CoPtNi (Imm2)

The starting structure is that of Ni (Fm-3m), with 1/3 of the Ni replaced by Co and 1/3 of the Ni replaced by Pt in one ordered arrangement.

Method
Quantum ESPRESSO relaxed the cell in PBEsol, with GBRV 1.5 ultrasoft PBEsol pseudopotentials, cutoffs of 45 Ry for the orbitals and 360 Ry for the density, and Gaussian smearing of 0.1 eV. A copy was also relaxed with the machine-learned potential PET-OMat-S.

Computing times, on virtual CPUs of a shared server
Method | k-points | One run
PBEsol (Quantum ESPRESSO) | 15×15×15 | 2.5 min on 8 CPUs
PET-OMat-S | n/a | under 1 s on 1 CPU
One run is the wall time to compute the 3-atom cell from scratch, at fixed geometry with those k-points, plus any analysis of its bands, orbitals and charges, which differs between methods.

The density of states is a broadened average over interpolated bands, and can be 20% or more from the value at the Fermi level itself. The Fermi velocity is from interpolated bands, which at times puts it 10 to 20% too low. Bulk CoPtNi was computed with parallel spins. At its relaxed geometry under PBEsol, one antiparallel start ends about 65 meV per magnetic atom higher, and no other order was tried.

Structure
data_CoPtNi
_symmetry_space_group_name_H-M 'Imm2'
_symmetry_Int_Tables_number 44
_cell_length_a 2.621
_cell_length_b 3.57
_cell_length_c 7.76
_cell_angle_alpha 90
_cell_angle_beta 90
_cell_angle_gamma 90
loop_
_atom_site_label
_atom_site_fract_x
_atom_site_fract_y
_atom_site_fract_z
Co1 0 0 0.6618
Ni1 0 0 0.0054
Pt1 0 0 0.3328

Stability
At 0 K, PET-OMat-S finds no imaginary vibration in a supercell of 48 atoms.

Properties
Formation energy (eV/atom): PBEsol gives −0.073, PET-OMat-S gives −0.081
Spin moment per atom (μB): PBEsol gives 0.97
Volume per atom (Å³): PBEsol gives 12.10, PET-OMat-S gives 12.57
Bulk modulus (GPa): PET-OMat-S gives 172
Density of states at E_F (states/eV per atom): PBEsol gives 0.92
Mean Fermi velocity (10⁵ m/s): PBEsol gives 3.4

It has no band gap in PBEsol, and the states at the Fermi level are mainly Co d and Ni d.